Relaxed structures: Rb2CaThS4

In Rb2CaThS4, every S atom was replaced by O or Te. Each began in the structure of Rb2CaThS4, and the atoms and the lattice relaxed within its symmetry.

Rb2CaThS4 (P2/m), relaxed in PBEsol (our DFT code):
{"group": "P2/m", "cell": {"a": 7.136, "b": 4.19, "c": 7.924, "beta": 107.73}, "sites": [["Ca", "1f", 0, 0.5, 0.5], ["Rb", "1a", 0, 0, 0], ["Rb", "1e", 0.5, 0.5, 0], ["S", "2m", 0.2423, 0, 0.6952], ["S", "2n", 0.2755, 0.5, 0.3027], ["Th", "1g", 0.5, 0, 0.5]]}

Rb2CaThS4 (P2/m), relaxed in optB88-vdW (VASP):
{"group": "P2/m", "cell": {"a": 7.183, "b": 4.219, "c": 7.985, "beta": 107.68}, "sites": [["Ca", "1f", 0, 0.5, 0.5], ["Rb", "1a", 0, 0, 0], ["Rb", "1e", 0.5, 0.5, 0], ["S", "2m", 0.2416, 0, 0.6961], ["S", "2n", 0.2731, 0.5, 0.301], ["Th", "1g", 0.5, 0, 0.5]]}

Rb2CaThS4 (P2/m), relaxed in r2SCAN+rVV10 (our DFT code):
{"group": "P2/m", "cell": {"a": 7.175, "b": 4.212, "c": 7.979, "beta": 107.66}, "sites": [["Ca", "1f", 0, 0.5, 0.5], ["Rb", "1a", 0, 0, 0], ["Rb", "1e", 0.5, 0.5, 0], ["S", "2m", 0.2423, 0, 0.6959], ["S", "2n", 0.2742, 0.5, 0.3016], ["Th", "1g", 0.5, 0, 0.5]]}

Rb2CaThO4 (P2/m), relaxed in PBEsol (our DFT code):
{"group": "P2/m", "cell": {"a": 6.139, "b": 3.642, "c": 6.781, "beta": 107.71}, "sites": [["Ca", "1f", 0, 0.5, 0.5], ["O", "2m", 0.2422, 0, 0.6788], ["O", "2n", 0.2841, 0.5, 0.3184], ["Rb", "1a", 0, 0, 0], ["Rb", "1e", 0.5, 0.5, 0], ["Th", "1g", 0.5, 0, 0.5]]}

Rb2CaThO4 (P2/m), relaxed in optB88-vdW (VASP):
{"group": "P2/m", "cell": {"a": 6.178, "b": 3.667, "c": 6.837, "beta": 107.68}, "sites": [["Ca", "1f", 0, 0.5, 0.5], ["O", "2m", 0.2414, 0, 0.6795], ["O", "2n", 0.2823, 0.5, 0.3175], ["Rb", "1a", 0, 0, 0], ["Rb", "1e", 0.5, 0.5, 0], ["Th", "1g", 0.5, 0, 0.5]]}

Rb2CaThO4 (P2/m), relaxed in r2SCAN+rVV10 (our DFT code):
{"group": "P2/m", "cell": {"a": 6.144, "b": 3.648, "c": 6.806, "beta": 107.68}, "sites": [["Ca", "1f", 0, 0.5, 0.5], ["O", "2m", 0.2418, 0, 0.6794], ["O", "2n", 0.2826, 0.5, 0.3174], ["Rb", "1a", 0, 0, 0], ["Rb", "1e", 0.5, 0.5, 0], ["Th", "1g", 0.5, 0, 0.5]]}

Rb2CaThTe4 (P2/m), relaxed in PBEsol (our DFT code):
{"group": "P2/m", "cell": {"a": 7.877, "b": 4.607, "c": 8.788, "beta": 107.59}, "sites": [["Ca", "1f", 0, 0.5, 0.5], ["Rb", "1a", 0, 0, 0], ["Rb", "1e", 0.5, 0.5, 0], ["Te", "2m", 0.2422, 0, 0.7035], ["Te", "2n", 0.2706, 0.5, 0.2947], ["Th", "1g", 0.5, 0, 0.5]]}

Rb2CaThTe4 (P2/m), relaxed in optB88-vdW (VASP):
{"group": "P2/m", "cell": {"a": 7.958, "b": 4.652, "c": 8.847, "beta": 107.6}, "sites": [["Ca", "1f", 0, 0.5, 0.5], ["Rb", "1a", 0, 0, 0], ["Rb", "1e", 0.5, 0.5, 0], ["Te", "2m", 0.2417, 0, 0.7046], ["Te", "2n", 0.2685, 0.5, 0.2928], ["Th", "1g", 0.5, 0, 0.5]]}

Rb2CaThTe4 (P2/m), relaxed in r2SCAN+rVV10 (our DFT code):
{"group": "P2/m", "cell": {"a": 7.946, "b": 4.642, "c": 8.827, "beta": 107.59}, "sites": [["Ca", "1f", 0, 0.5, 0.5], ["Rb", "1a", 0, 0, 0], ["Rb", "1e", 0.5, 0.5, 0], ["Te", "2m", 0.2425, 0, 0.7045], ["Te", "2n", 0.2695, 0.5, 0.2933], ["Th", "1g", 0.5, 0, 0.5]]}
